Relaxed structures: WN

In WN, one W atom in 18 was replaced by As, Y or Rh. All runs used one cell of 36 atoms, in which the atoms and the lattice relaxed.

As substituting for W in WN (P-6m2), 1 in 18, relaxed in r2SCAN:
{"group": "R3m", "cell": {"a": 8.578, "c": 17.461}, "sites": [["As", "3a", 0, 0, 0.3289], ["N", "9b", 0.1012, 0.5506, 0.0899], ["N", "9b", 0.1028, 0.5514, 0.9076], ["N", "9b", 0.1101, 0.2203, 0.5821], ["N", "9b", 0.1104, 0.5552, 0.5864], ["N", "9b", 0.1109, 0.2218, 0.7539], ["N", "9b", 0.111, 0.2219, 0.0809], ["W", "3a", 0, 0, 0.1654], ["W", "3a", 0, 0, 0.4958], ["W", "3a", 0, 0, 0.6616], ["W", "3a", 0, 0, 0.8311], ["W", "3a", 0, 0, 0.9981], ["W", "18c", 0.0001, 0.3371, 0.3349], ["W", "18c", 0.0028, 0.3359, 0.5012]]}

As substituting for W in WN (P-6m2), 1 in 18, relaxed in PBEsol:
{"group": "R3m", "cell": {"a": 8.555, "c": 17.313}, "sites": [["As", "3a", 0, 0, 0.664], ["N", "9b", 0.1023, 0.5512, 0.4225], ["N", "9b", 0.1031, 0.5515, 0.2422], ["N", "9b", 0.1106, 0.2211, 0.9161], ["N", "9b", 0.1106, 0.2212, 0.0862], ["N", "9b", 0.1111, 0.5555, 0.9191], ["N", "9b", 0.1111, 0.2222, 0.4144], ["W", "3a", 0, 0, 0.1652], ["W", "3a", 0, 0, 0.3322], ["W", "3a", 0, 0, 0.4996], ["W", "3a", 0, 0, 0.8304], ["W", "3a", 0, 0, 0.9969], ["W", "18c", 0.0023, 0.3353, 0.8341], ["W", "18c", 0.003, 0.3337, 0.0009]]}

As substituting for W in WN (P-6m2), 1 in 18, relaxed in r2SCAN+rVV10:
{"group": "R3m", "cell": {"a": 8.559, "c": 17.427}, "sites": [["As", "3a", 0, 0, 0.6625], ["N", "9b", 0.1012, 0.5506, 0.4228], ["N", "9b", 0.1028, 0.5514, 0.2416], ["N", "9b", 0.1101, 0.2202, 0.9152], ["N", "9b", 0.1104, 0.5552, 0.9196], ["N", "9b", 0.1108, 0.2217, 0.0873], ["N", "9b", 0.111, 0.2221, 0.4144], ["W", "3a", 0, 0, 0.1647], ["W", "3a", 0, 0, 0.3317], ["W", "3a", 0, 0, 0.4989], ["W", "3a", 0, 0, 0.8291], ["W", "3a", 0, 0, 0.995], ["W", "18c", 0.0004, 0.3374, 0.6681], ["W", "18c", 0.0025, 0.3357, 0.8345]]}

As substituting for W in WN (P-6m2), 1 in 18, relaxed in HSE06 (doubtful: this method may have relaxed the cell to another structure than the given one):
{"group": "R3m", "cell": {"a": 8.525, "c": 17.516}, "sites": [["As", "3a", 0, 0, 0.3249], ["N", "9b", 0.0994, 0.5497, 0.0887], ["N", "9b", 0.1039, 0.552, 0.9097], ["N", "9b", 0.1077, 0.5538, 0.5838], ["N", "9b", 0.1097, 0.5548, 0.428], ["N", "9b", 0.1098, 0.2196, 0.5767], ["N", "9b", 0.1105, 0.221, 0.081], ["W", "3a", 0, 0, 0.1639], ["W", "3a", 0, 0, 0.4925], ["W", "3a", 0, 0, 0.6544], ["W", "3a", 0, 0, 0.8347], ["W", "3a", 0, 0, 0.9961], ["W", "18c", 0.0011, 0.3334, 0.835], ["W", "18c", 0.0078, 0.3495, 0.3367]]}

Y substituting for W in WN (P-6m2), 1 in 18, relaxed in r2SCAN (doubtful: the cells may differ in a second way, such as a distortion that only some of them made, so their differences needn't come from the stated change):
{"group": "R3m", "cell": {"a": 8.605, "c": 17.581}, "sites": [["N", "9b", 0.1018, 0.5509, 0.0865], ["N", "9b", 0.104, 0.552, 0.9093], ["N", "9b", 0.1065, 0.5532, 0.5828], ["N", "9b", 0.1102, 0.2204, 0.0819], ["N", "9b", 0.1105, 0.221, 0.5779], ["N", "9b", 0.1109, 0.2219, 0.7613], ["W", "3a", 0, 0, 0.1631], ["W", "3a", 0, 0, 0.495], ["W", "3a", 0, 0, 0.6561], ["W", "3a", 0, 0, 0.8351], ["W", "3a", 0, 0, 0.995], ["W", "18c", 0.0008, 0.3341, 0.8344], ["W", "18c", 0.0059, 0.3517, 0.3365], ["Y", "3a", 0, 0, 0.3305]]}

Y substituting for W in WN (P-6m2), 1 in 18, relaxed in PBEsol:
{"group": "R3m", "cell": {"a": 8.589, "c": 17.298}, "sites": [["N", "9b", 0.1021, 0.5511, 0.4194], ["N", "9b", 0.1026, 0.5513, 0.2448], ["N", "9b", 0.1096, 0.5548, 0.9177], ["N", "9b", 0.1097, 0.2195, 0.0884], ["N", "9b", 0.1101, 0.2203, 0.9141], ["N", "9b", 0.111, 0.222, 0.4156], ["W", "3a", 0, 0, 0.1689], ["W", "3a", 0, 0, 0.3324], ["W", "3a", 0, 0, 0.4981], ["W", "3a", 0, 0, 0.8323], ["W", "3a", 0, 0, 0.9995], ["W", "18c", 0.0008, 0.3338, 0.8334], ["W", "18c", 0.003, 0.3438, 0.6672], ["Y", "3a", 0, 0, 0.6654]]}

Y substituting for W in WN (P-6m2), 1 in 18, relaxed in r2SCAN+rVV10 (doubtful: the cells may differ in a second way, such as a distortion that only some of them made, so their differences needn't come from the stated change):
{"group": "R3m", "cell": {"a": 8.585, "c": 17.534}, "sites": [["N", "9b", 0.1019, 0.551, 0.0864], ["N", "9b", 0.1035, 0.5518, 0.9099], ["N", "9b", 0.1064, 0.5532, 0.583], ["N", "9b", 0.1102, 0.2204, 0.0819], ["N", "9b", 0.1104, 0.2208, 0.5781], ["N", "9b", 0.1107, 0.2215, 0.7607], ["W", "3a", 0, 0, 0.1632], ["W", "3a", 0, 0, 0.4952], ["W", "3a", 0, 0, 0.6568], ["W", "3a", 0, 0, 0.8351], ["W", "3a", 0, 0, 0.9951], ["W", "18c", 0.0007, 0.334, 0.8344], ["W", "18c", 0.0058, 0.3509, 0.3363], ["Y", "3a", 0, 0, 0.3306]]}

Y substituting for W in WN (P-6m2), 1 in 18, relaxed in HSE06 (doubtful: the cells may differ in a second way, such as a distortion that only some of them made, so their differences needn't come from the stated change):
{"group": "R3m", "cell": {"a": 8.567, "c": 17.494}, "sites": [["N", "9b", 0.1017, 0.5509, 0.0865], ["N", "9b", 0.1039, 0.5519, 0.9097], ["N", "9b", 0.1061, 0.553, 0.5825], ["N", "9b", 0.1101, 0.2202, 0.0818], ["N", "9b", 0.1106, 0.2211, 0.5776], ["N", "9b", 0.111, 0.5555, 0.4286], ["W", "3a", 0, 0, 0.163], ["W", "3a", 0, 0, 0.4947], ["W", "3a", 0, 0, 0.6553], ["W", "3a", 0, 0, 0.8351], ["W", "3a", 0, 0, 0.9945], ["W", "18c", 0.0001, 0.3323, 0.1679], ["W", "18c", 0.0063, 0.3522, 0.3366], ["Y", "3a", 0, 0, 0.3305]]}

Rh substituting for W in WN (P-6m2), 1 in 18, relaxed in r2SCAN:
{"group": "R3m", "cell": {"a": 8.57, "c": 17.385}, "sites": [["N", "9b", 0.0936, 0.5468, 0.2427], ["N", "9b", 0.1042, 0.5521, 0.4243], ["N", "9b", 0.1096, 0.5548, 0.9195], ["N", "9b", 0.1099, 0.2199, 0.0835], ["N", "9b", 0.1106, 0.2212, 0.9172], ["N", "9b", 0.1107, 0.2215, 0.4161], ["Rh", "3a", 0, 0, 0.6432], ["W", "3a", 0, 0, 0.1647], ["W", "3a", 0, 0, 0.3309], ["W", "3a", 0, 0, 0.498], ["W", "3a", 0, 0, 0.8291], ["W", "3a", 0, 0, 0.9956], ["W", "18c", 0.0003, 0.3329, 0.6694], ["W", "18c", 0.0044, 0.3356, 0.8354]]}

Rh substituting for W in WN (P-6m2), 1 in 18, relaxed in PBEsol:
{"group": "R3m", "cell": {"a": 8.537, "c": 17.292}, "sites": [["N", "9b", 0.0943, 0.5472, 0.9103], ["N", "9b", 0.1041, 0.5521, 0.0905], ["N", "9b", 0.1094, 0.5547, 0.5859], ["N", "9b", 0.11, 0.2201, 0.7503], ["N", "9b", 0.1107, 0.2214, 0.5837], ["N", "9b", 0.1108, 0.2216, 0.0828], ["Rh", "3a", 0, 0, 0.3103], ["W", "3a", 0, 0, 0.1642], ["W", "3a", 0, 0, 0.4956], ["W", "3a", 0, 0, 0.6621], ["W", "3a", 0, 0, 0.8309], ["W", "3a", 0, 0, 0.9973], ["W", "18c", 0.0005, 0.3328, 0.3361], ["W", "18c", 0.0039, 0.3355, 0.5021]]}

Rh substituting for W in WN (P-6m2), 1 in 18, relaxed in r2SCAN+rVV10:
{"group": "R3m", "cell": {"a": 8.55, "c": 17.356}, "sites": [["N", "9b", 0.0937, 0.5468, 0.243], ["N", "9b", 0.1042, 0.5521, 0.424], ["N", "9b", 0.1096, 0.5548, 0.9193], ["N", "9b", 0.11, 0.2199, 0.0834], ["N", "9b", 0.1106, 0.2213, 0.9171], ["N", "9b", 0.1108, 0.2215, 0.4163], ["Rh", "3a", 0, 0, 0.6436], ["W", "3a", 0, 0, 0.1648], ["W", "3a", 0, 0, 0.3311], ["W", "3a", 0, 0, 0.4982], ["W", "3a", 0, 0, 0.829], ["W", "3a", 0, 0, 0.9956], ["W", "18c", 0.0003, 0.3328, 0.6694], ["W", "18c", 0.0043, 0.3355, 0.8354]]}

Rh substituting for W in WN (P-6m2), 1 in 18, relaxed in HSE06:
{"group": "R3m", "cell": {"a": 8.533, "c": 17.293}, "sites": [["N", "9b", 0.093, 0.5465, 0.9097], ["N", "9b", 0.1039, 0.552, 0.0909], ["N", "9b", 0.1097, 0.5549, 0.5861], ["N", "9b", 0.11, 0.2201, 0.7504], ["N", "9b", 0.1102, 0.2204, 0.5837], ["N", "9b", 0.1107, 0.2215, 0.0829], ["Rh", "3a", 0, 0, 0.3078], ["W", "3a", 0, 0, 0.1641], ["W", "3a", 0, 0, 0.4954], ["W", "3a", 0, 0, 0.6616], ["W", "3a", 0, 0, 0.831], ["W", "3a", 0, 0, 0.9972], ["W", "18c", 0.0001, 0.3334, 0.6696], ["W", "18c", 0.0046, 0.3358, 0.5023]]}
